Relaxed structures: LuCuO3

Shear strain was applied to LuCuO3 between [010] and [001]. The strain is the decrease of the right angle between them, in hundredths of a radian. Indices refer to the conventional cell of the ordered crystal (Pbcm). Only the atoms relaxed in the strained cells.

LuCuO3 (Pbcm), +0.75% shear strain between [010] and [001], relaxed in r2SCAN (VASP):
{"group": "P2/c", "cell": {"a": 5.243, "b": 3.673, "c": 12.096, "beta": 90.43}, "sites": [["Cu", "4g", 0.2498, 0.4196, 0.3266], ["Lu", "4g", 0.2502, 0.2447, 0.5811], ["O", "2e", 0, 0.3294, 0.75], ["O", "2f", 0.5, 0.3327, 0.75], ["O", "4g", 0.0091, 0.2453, 0.4195], ["O", "4g", 0.4913, 0.2442, 0.4202]]}

LuCuO3 (Pbcm), +0.75% shear strain between [010] and [001], relaxed in PBEsol (VASP):
{"group": "P2/c", "cell": {"a": 5.229, "b": 3.66, "c": 12.033, "beta": 90.43}, "sites": [["Cu", "4g", 0.2498, 0.4199, 0.3265], ["Lu", "4g", 0.2502, 0.2447, 0.581], ["O", "2e", 0, 0.3271, 0.75], ["O", "2f", 0.5, 0.3305, 0.75], ["O", "4g", 0.0084, 0.244, 0.4198], ["O", "4g", 0.4919, 0.2429, 0.4205]]}

LuCuO3 (Pbcm), +1.5% shear strain between [010] and [001], relaxed in r2SCAN (VASP):
{"group": "P2/c", "cell": {"a": 5.243, "b": 3.673, "c": 12.097, "beta": 90.86}, "sites": [["Cu", "4g", 0.2497, 0.4196, 0.3266], ["Lu", "4g", 0.2504, 0.2447, 0.5811], ["O", "2e", 0, 0.3277, 0.75], ["O", "2f", 0.5, 0.3344, 0.75], ["O", "4g", 0.0093, 0.2459, 0.4192], ["O", "4g", 0.4916, 0.2437, 0.4205]]}

LuCuO3 (Pbcm), +1.5% shear strain between [010] and [001], relaxed in PBEsol (VASP):
{"group": "P2/c", "cell": {"a": 5.229, "b": 3.66, "c": 12.034, "beta": 90.86}, "sites": [["Cu", "4g", 0.2497, 0.4199, 0.3265], ["Lu", "4g", 0.2503, 0.2447, 0.581], ["O", "2e", 0, 0.3253, 0.75], ["O", "2f", 0.5, 0.3321, 0.75], ["O", "4g", 0.0085, 0.2446, 0.4195], ["O", "4g", 0.4921, 0.2423, 0.4208]]}

LuCuO3 (Pbcm), +2.25% shear strain between [010] and [001], relaxed in r2SCAN (VASP):
{"group": "P2/c", "cell": {"a": 5.243, "b": 3.673, "c": 12.097, "beta": 91.29}, "sites": [["Cu", "4g", 0.2496, 0.4197, 0.3266], ["Lu", "4g", 0.2506, 0.2446, 0.5811], ["O", "2e", 0, 0.326, 0.75], ["O", "2f", 0.5, 0.336, 0.75], ["O", "4g", 0.0095, 0.2465, 0.4189], ["O", "4g", 0.4919, 0.2433, 0.4208]]}

LuCuO3 (Pbcm), +2.25% shear strain between [010] and [001], relaxed in PBEsol (VASP):
{"group": "P2/c", "cell": {"a": 5.229, "b": 3.66, "c": 12.034, "beta": 91.29}, "sites": [["Cu", "4g", 0.2495, 0.42, 0.3265], ["Lu", "4g", 0.2505, 0.2446, 0.581], ["O", "2e", 0, 0.3235, 0.75], ["O", "2f", 0.5, 0.3337, 0.75], ["O", "4g", 0.0086, 0.2452, 0.4192], ["O", "4g", 0.4923, 0.2418, 0.4212]]}
